Relaxed structures: CaInF6

Films of CaInF6 with (001) faces were cut to different thicknesses. Each has the bulk's composition, and bare surfaces. The in-plane lattice was held at the bulk's, and all atoms relaxed.

CaInF6 (Fm-3m), relaxed in r2SCAN+D3(BJ):
{"group": "Fm-3m", "cell": {"a": 8.607}, "sites": [["Ca", "4a", 0, 0, 0], ["F", "24e", 0, 0, 0.2598], ["In", "4b", 0, 0, 0.5]]}

The (001) surface of CaInF6 (Fm-3m), 4.3 Å film, relaxed in r2SCAN:
8
Lattice="6.0983 0 0 0 6.0983 0 0 0 17.1471" pbc="T T F"
F 0 0 6.551
In 0 0 8.574
F 1.491 1.491 8.574
F 4.608 1.491 8.574
Ca 3.049 3.049 8.574
F 1.491 4.608 8.574
F 4.608 4.608 8.574
F 0 0 10.596

The (001) surface of CaInF6 (Fm-3m), 4.3 Å film, relaxed in PBEsol:
8
Lattice="6.0922 0 0 0 6.0922 0 0 0 17.1471" pbc="T T F"
F 0 0 6.546
In 0 0 8.574
F 1.498 1.498 8.574
F 4.594 1.498 8.574
Ca 3.046 3.046 8.574
F 1.498 4.594 8.574
F 4.594 4.594 8.574
F 0 0 10.601

The (001) surface of CaInF6 (Fm-3m), 4.3 Å film, relaxed in r2SCAN+D3(BJ):
8
Lattice="6.0861 0 0 0 6.0861 0 0 0 17.1471" pbc="T T F"
F 0 0 6.551
In 0 0 8.574
F 1.488 1.488 8.574
F 4.598 1.488 8.574
Ca 3.043 3.043 8.574
F 1.488 4.598 8.574
F 4.598 4.598 8.574
F 0 0 10.596

The (001) surface of CaInF6 (Fm-3m), 8.6 Å film, relaxed in r2SCAN:
16
Lattice="6.0983 0 0 0 6.0983 0 0 0 21.4549" pbc="T T F"
F 0 0 6.419
In 0 0 8.472
F 1.478 1.478 8.467
F 4.62 1.478 8.467
F 1.478 4.62 8.467
F 4.62 4.62 8.467
Ca 3.049 3.049 8.746
F 0 0 10.533
F 3.049 3.049 10.922
Ca 0 0 12.709
F 1.571 1.571 12.987
F 4.527 1.571 12.987
In 3.049 3.049 12.983
F 1.571 4.527 12.987
F 4.527 4.527 12.987
F 3.049 3.049 15.036

The (001) surface of CaInF6 (Fm-3m), 8.6 Å film, relaxed in PBEsol:
16
Lattice="6.0922 0 0 0 6.0922 0 0 0 21.4549" pbc="T T F"
F 0 0 6.408
In 0 0 8.458
F 1.483 1.483 8.466
F 4.609 1.483 8.466
F 1.483 4.609 8.466
F 4.609 4.609 8.466
Ca 3.046 3.046 8.768
F 0 0 10.524
F 3.046 3.046 10.931
Ca 0 0 12.687
F 1.563 1.563 12.989
F 4.529 1.563 12.989
In 3.046 3.046 12.997
F 1.563 4.529 12.989
F 4.529 4.529 12.989
F 3.046 3.046 15.047

The (001) surface of CaInF6 (Fm-3m), 8.6 Å film, relaxed in r2SCAN+D3(BJ):
16
Lattice="6.0861 0 0 0 6.0861 0 0 0 21.4549" pbc="T T F"
F 0 0 6.42
In 0 0 8.473
F 1.476 1.476 8.47
F 4.61 1.476 8.47
F 1.476 4.61 8.47
F 4.61 4.61 8.47
Ca 3.043 3.043 8.75
F 0 0 10.532
F 3.043 3.043 10.923
Ca 0 0 12.705
F 1.567 1.567 12.985
F 4.519 1.567 12.985
In 3.043 3.043 12.982
F 1.567 4.519 12.985
F 4.519 4.519 12.985
F 3.043 3.043 15.035

The (001) surface of CaInF6 (Fm-3m), 12.9 Å film, relaxed in r2SCAN:
24
Lattice="6.0983 0 0 0 6.0983 0 0 0 25.7626" pbc="T T F"
F 0 0 6.49
In 0 0 8.549
F 1.474 1.474 8.48
F 4.624 1.474 8.48
F 1.474 4.624 8.48
F 4.624 4.624 8.48
Ca 3.049 3.049 8.667
F 0 0 10.608
F 3.049 3.049 10.819
Ca 0 0 12.881
F 1.584 1.584 12.881
F 4.514 1.584 12.881
In 3.049 3.049 12.881
F 1.584 4.514 12.881
F 4.514 4.514 12.881
F 3.049 3.049 14.943
F 0 0 15.155
Ca 3.049 3.049 17.096
In 0 0 17.213
F 1.474 1.474 17.282
F 4.624 1.474 17.282
F 1.474 4.624 17.282
F 4.624 4.624 17.282
F 0 0 19.273

The (001) surface of CaInF6 (Fm-3m), 12.9 Å film, relaxed in PBEsol:
24
Lattice="6.0922 0 0 0 6.0922 0 0 0 25.7626" pbc="T T F"
F 0 0 6.484
In 0 0 8.544
F 1.479 1.479 8.475
F 4.613 1.479 8.475
F 1.479 4.613 8.475
F 4.613 4.613 8.475
Ca 3.046 3.046 8.682
F 0 0 10.608
F 3.046 3.046 10.818
Ca 0 0 12.881
F 1.578 1.578 12.881
F 4.514 1.578 12.881
In 3.046 3.046 12.881
F 1.578 4.514 12.881
F 4.514 4.514 12.881
F 3.046 3.046 14.944
F 0 0 15.155
Ca 3.046 3.046 17.081
In 0 0 17.219
F 1.479 1.479 17.287
F 4.613 1.479 17.287
F 1.479 4.613 17.287
F 4.613 4.613 17.287
F 0 0 19.278

The (001) surface of CaInF6 (Fm-3m), 12.9 Å film, relaxed in r2SCAN+D3(BJ):
24
Lattice="6.0861 0 0 0 6.0861 0 0 0 25.7626" pbc="T T F"
F 0 0 6.498
F 1.472 1.472 8.488
F 4.614 1.472 8.488
F 1.472 4.614 8.488
F 4.614 4.614 8.488
In 0 0 8.557
Ca 3.043 3.043 8.672
F 0 0 10.614
F 3.043 3.043 10.822
Ca 0 0 12.881
F 1.58 1.58 12.881
F 4.506 1.58 12.881
In 3.043 3.043 12.881
F 1.58 4.506 12.881
F 4.506 4.506 12.881
F 3.043 3.043 14.941
F 0 0 15.149
Ca 3.043 3.043 17.091
In 0 0 17.205
F 1.472 1.472 17.275
F 4.614 1.472 17.275
F 1.472 4.614 17.275
F 4.614 4.614 17.275
F 0 0 19.265

The (001) surface of CaInF6 (Fm-3m), 17.2 Å film, relaxed in r2SCAN:
32
Lattice="6.0983 0 0 0 6.0983 0 0 0 30.0704" pbc="T T F"
F 0 0 6.457
In 0 0 8.512
F 1.476 1.476 8.471
F 4.622 1.476 8.471
F 1.476 4.622 8.471
F 4.622 4.622 8.471
Ca 3.049 3.049 8.701
F 0 0 10.569
F 3.049 3.049 10.863
Ca 0 0 12.828
F 1.585 1.585 12.894
F 4.513 1.585 12.894
In 3.049 3.049 12.935
F 1.585 4.513 12.894
F 4.513 4.513 12.894
F 3.049 3.049 15
F 0 0 15.071
In 0 0 17.136
F 1.464 1.464 17.176
F 4.634 1.464 17.176
Ca 3.049 3.049 17.243
F 1.464 4.634 17.176
F 4.634 4.634 17.176
F 0 0 19.207
F 3.049 3.049 19.502
Ca 0 0 21.369
F 1.573 1.573 21.6
F 4.525 1.573 21.6
In 3.049 3.049 21.558
F 1.573 4.525 21.6
F 4.525 4.525 21.6
F 3.049 3.049 23.613

The (001) surface of CaInF6 (Fm-3m), 17.2 Å film, relaxed in PBEsol:
32
Lattice="6.0922 0 0 0 6.0922 0 0 0 30.0704" pbc="T T F"
F 0 0 6.453
In 0 0 8.508
F 1.481 1.481 8.47
F 4.611 1.481 8.47
F 1.481 4.611 8.47
F 4.611 4.611 8.47
Ca 3.046 3.046 8.722
F 0 0 10.57
F 3.046 3.046 10.869
Ca 0 0 12.823
F 1.58 1.58 12.898
F 4.513 1.58 12.898
In 3.046 3.046 12.945
F 1.58 4.513 12.898
F 4.513 4.513 12.898
F 3.046 3.046 15.013
F 0 0 15.058
In 0 0 17.125
F 1.467 1.467 17.173
F 4.626 1.467 17.173
Ca 3.046 3.046 17.247
F 1.467 4.626 17.173
F 4.626 4.626 17.173
F 0 0 19.201
F 3.046 3.046 19.5
Ca 0 0 21.349
F 1.565 1.565 21.601
F 4.527 1.565 21.601
In 3.046 3.046 21.562
F 1.565 4.527 21.601
F 4.527 4.527 21.601
F 3.046 3.046 23.617

The (001) surface of CaInF6 (Fm-3m), 17.2 Å film, relaxed in r2SCAN+D3(BJ):
32
Lattice="6.0861 0 0 0 6.0861 0 0 0 30.0704" pbc="T T F"
F 0 0 6.468
In 0 0 8.523
F 1.474 1.474 8.482
F 4.612 1.474 8.482
F 1.474 4.612 8.482
F 4.612 4.612 8.482
Ca 3.043 3.043 8.712
F 0 0 10.577
F 3.043 3.043 10.872
Ca 0 0 12.829
F 1.581 1.581 12.901
F 4.505 1.581 12.901
In 3.043 3.043 12.942
F 1.581 4.505 12.901
F 4.505 4.505 12.901
F 3.043 3.043 15.004
F 0 0 15.066
In 0 0 17.129
F 1.462 1.462 17.169
F 4.624 1.462 17.169
Ca 3.043 3.043 17.241
F 1.462 4.624 17.169
F 4.624 4.624 17.169
F 0 0 19.199
F 3.043 3.043 19.493
Ca 0 0 21.358
In 3.043 3.043 21.548
F 1.569 1.569 21.589
F 4.517 1.569 21.589
F 1.569 4.517 21.589
F 4.517 4.517 21.589
F 3.043 3.043 23.603
